Relaxed structures: Sc2VIr5B2

In Sc2VIr5B2, one Ir atom in 20 (4-fold site) was replaced by Mn or Ru. All runs used one cell of 40 atoms, in which the atoms and the lattice relaxed.

Sc2VIr5B2 (P4/mbm), spin-polarized, relaxed in r2SCAN+rVV10:
{"group": "P4/mbm", "cell": {"a": 9.332, "c": 3.064}, "sites": [["B", "4g", 0.1226, 0.3774, 0], ["Ir", "2c", 0, 0.5, 0.5], ["Ir", "8j", 0.0707, 0.2177, 0.5], ["Sc", "4g", 0.1764, 0.6764, 0], ["V", "2a", 0, 0, 0]]}

Mn substituting for Ir (4-fold site) in Sc2VIr5B2 (P4/mbm), 1 in 20, spin-polarized, relaxed in r2SCAN:
{"group": "Cmmm", "cell": {"a": 13.266, "b": 13.322, "c": 6.017}, "sites": [["B", "8n", 0, 0.3824, 0.2569], ["B", "8o", 0.1238, 0, 0.2499], ["Ir", "2a", 0, 0, 0], ["Ir", "2b", 0, 0.5, 0], ["Ir", "2d", 0, 0, 0.5], ["Ir", "8p", 0.1058, 0.3239, 0], ["Ir", "8p", 0.1765, 0.1058, 0], ["Ir", "8q", 0.1056, 0.3252, 0.5], ["Ir", "8q", 0.1765, 0.1057, 0.5], ["Mn", "2c", 0, 0.5, 0.5], ["Sc", "8n", 0, 0.178, 0.2501], ["Sc", "8o", 0.1729, 0.5, 0.2535], ["V", "8m", 0.25, 0.25, 0.2509]]}

Mn substituting for Ir (4-fold site) in Sc2VIr5B2 (P4/mbm), 1 in 20, spin-polarized, relaxed in PBEsol:
{"group": "Cmmm", "cell": {"a": 13.076, "b": 13.11, "c": 6.094}, "sites": [["B", "8n", 0, 0.3821, 0.2563], ["B", "8o", 0.1228, 0, 0.2498], ["Ir", "2a", 0, 0, 0], ["Ir", "2b", 0, 0.5, 0], ["Ir", "2d", 0, 0, 0.5], ["Ir", "8p", 0.1067, 0.3227, 0], ["Ir", "8p", 0.1775, 0.1065, 0], ["Ir", "8q", 0.106, 0.3247, 0.5], ["Ir", "8q", 0.1776, 0.1066, 0.5], ["Mn", "2c", 0, 0.5, 0.5], ["Sc", "8n", 0, 0.1775, 0.2501], ["Sc", "8o", 0.1729, 0.5, 0.2536], ["V", "8m", 0.25, 0.25, 0.2509]]}

Mn substituting for Ir (4-fold site) in Sc2VIr5B2 (P4/mbm), 1 in 20, spin-polarized, relaxed in r2SCAN+rVV10:
{"group": "Cmmm", "cell": {"a": 13.232, "b": 13.279, "c": 6.005}, "sites": [["B", "8n", 0, 0.3824, 0.2568], ["B", "8o", 0.1238, 0, 0.2497], ["Ir", "2a", 0, 0, 0], ["Ir", "2b", 0, 0.5, 0], ["Ir", "2d", 0, 0, 0.5], ["Ir", "8p", 0.106, 0.3237, 0], ["Ir", "8p", 0.1766, 0.106, 0], ["Ir", "8q", 0.1057, 0.325, 0.5], ["Ir", "8q", 0.1766, 0.1059, 0.5], ["Mn", "2c", 0, 0.5, 0.5], ["Sc", "8n", 0, 0.1779, 0.25], ["Sc", "8o", 0.1729, 0.5, 0.2535], ["V", "8m", 0.25, 0.25, 0.2515]]}

Ru substituting for Ir (4-fold site) in Sc2VIr5B2 (P4/mbm), 1 in 20, spin-polarized, relaxed in r2SCAN:
{"group": "Cmmm", "cell": {"a": 13.269, "b": 13.311, "c": 6.073}, "sites": [["B", "8n", 0, 0.3774, 0.2514], ["B", "8o", 0.1234, 0, 0.25], ["Ir", "2a", 0, 0, 0], ["Ir", "2b", 0, 0.5, 0], ["Ir", "2d", 0, 0, 0.5], ["Ir", "8p", 0.1058, 0.3235, 0], ["Ir", "8p", 0.1764, 0.1056, 0], ["Ir", "8q", 0.1057, 0.3232, 0.5], ["Ir", "8q", 0.1764, 0.1055, 0.5], ["Ru", "2c", 0, 0.5, 0.5], ["Sc", "8n", 0, 0.1767, 0.2501], ["Sc", "8o", 0.1751, 0.5, 0.2516], ["V", "8m", 0.25, 0.25, 0.2503]]}

Ru substituting for Ir (4-fold site) in Sc2VIr5B2 (P4/mbm), 1 in 20, spin-polarized, relaxed in PBEsol:
{"group": "Cmmm", "cell": {"a": 13.046, "b": 13.09, "c": 6.168}, "sites": [["B", "8n", 0, 0.3779, 0.2513], ["B", "8o", 0.1224, 0, 0.2499], ["Ir", "2a", 0, 0, 0], ["Ir", "2b", 0, 0.5, 0], ["Ir", "2d", 0, 0, 0.5], ["Ir", "8p", 0.1066, 0.3223, 0], ["Ir", "8p", 0.1778, 0.1065, 0], ["Ir", "8q", 0.1066, 0.3221, 0.5], ["Ir", "8q", 0.1778, 0.1064, 0.5], ["Ru", "2c", 0, 0.5, 0.5], ["Sc", "8n", 0, 0.1762, 0.2501], ["Sc", "8o", 0.1747, 0.5, 0.2517], ["V", "8m", 0.25, 0.25, 0.2505]]}

Ru substituting for Ir (4-fold site) in Sc2VIr5B2 (P4/mbm), 1 in 20, spin-polarized, relaxed in r2SCAN+rVV10:
{"group": "Cmmm", "cell": {"a": 13.226, "b": 13.272, "c": 6.062}, "sites": [["B", "8n", 0, 0.3774, 0.2514], ["B", "8o", 0.1234, 0, 0.25], ["Ir", "2a", 0, 0, 0], ["Ir", "2b", 0, 0.5, 0], ["Ir", "2d", 0, 0, 0.5], ["Ir", "8p", 0.106, 0.3234, 0], ["Ir", "8p", 0.1765, 0.1058, 0], ["Ir", "8q", 0.1059, 0.3231, 0.5], ["Ir", "8q", 0.1766, 0.1057, 0.5], ["Ru", "2c", 0, 0.5, 0.5], ["Sc", "8n", 0, 0.1766, 0.2501], ["Sc", "8o", 0.175, 0.5, 0.2516], ["V", "8m", 0.25, 0.25, 0.2504]]}
